Relaxed structures: Y2LuScO6

The Y and Sc atoms of Y2LuScO6 were arranged in different patterns on the sites that they share. All patterns used one cell of 20 atoms with 6 of these sites, and the atoms and the lattice relaxed.

Y2LuScO6 (R3), R3 order with 100% unlike pairs, relaxed in PBE (VASP):
{"group": "R3", "cell": {"a": 5.655, "c": 14.781}, "sites": [["Lu", "3a", 0, 0, 0.8561], ["O", "9b", 0.0497, 0.3543, 0.4179], ["O", "9b", 0.0532, 0.6853, 0.9197], ["Sc", "3a", 0, 0, 0.354], ["Y", "3a", 0, 0, 0.1382], ["Y", "3a", 0, 0, 0.639]]}

Y2LuScO6 (R3), R3 order with 54% unlike pairs, relaxed in PBE (VASP):
{"group": "R3", "cell": {"a": 5.65, "c": 29.741}, "sites": [["Lu", "3a", 0, 0, 0.0718], ["Lu", "3a", 0, 0, 0.5727], ["O", "9b", 0.0218, 0.7115, 0.6235], ["O", "9b", 0.0461, 0.3684, 0.0418], ["O", "9b", 0.049, 0.6948, 0.7917], ["O", "9b", 0.0517, 0.3731, 0.5414], ["Sc", "3a", 0, 0, 0.8234], ["Sc", "3a", 0, 0, 0.926], ["Y", "3a", 0, 0, 0.1797], ["Y", "3a", 0, 0, 0.3191], ["Y", "3a", 0, 0, 0.4312], ["Y", "3a", 0, 0, 0.681]]}

Y2LuScO6 (R3), R3 order with 50% unlike pairs, relaxed in PBE (VASP):
{"group": "R3", "cell": {"a": 5.652, "c": 29.751}, "sites": [["Lu", "3a", 0, 0, 0.0724], ["Lu", "3a", 0, 0, 0.5709], ["O", "9b", 0.0018, 0.7148, 0.1266], ["O", "9b", 0.0193, 0.3122, 0.8765], ["O", "9b", 0.0238, 0.6406, 0.29], ["O", "9b", 0.0434, 0.3671, 0.0411], ["Sc", "3a", 0, 0, 0.1784], ["Sc", "3a", 0, 0, 0.9276], ["Y", "3a", 0, 0, 0.3169], ["Y", "3a", 0, 0, 0.4289], ["Y", "3a", 0, 0, 0.6794], ["Y", "3a", 0, 0, 0.823]]}

Y2LuScO6 (R3), R3 order with 23% unlike pairs, relaxed in PBE (VASP):
{"group": "R3", "cell": {"a": 5.652, "c": 29.779}, "sites": [["Lu", "3a", 0, 0, 0.0699], ["Lu", "3a", 0, 0, 0.5734], ["O", "9b", 0.0093, 0.307, 0.3725], ["O", "9b", 0.0452, 0.3661, 0.5427], ["O", "9b", 0.0453, 0.6672, 0.7902], ["O", "9b", 0.0515, 0.6916, 0.2931], ["Sc", "3a", 0, 0, 0.3231], ["Sc", "3a", 0, 0, 0.6771], ["Y", "3a", 0, 0, 0.1806], ["Y", "3a", 0, 0, 0.4277], ["Y", "3a", 0, 0, 0.8205], ["Y", "3a", 0, 0, 0.9322]]}
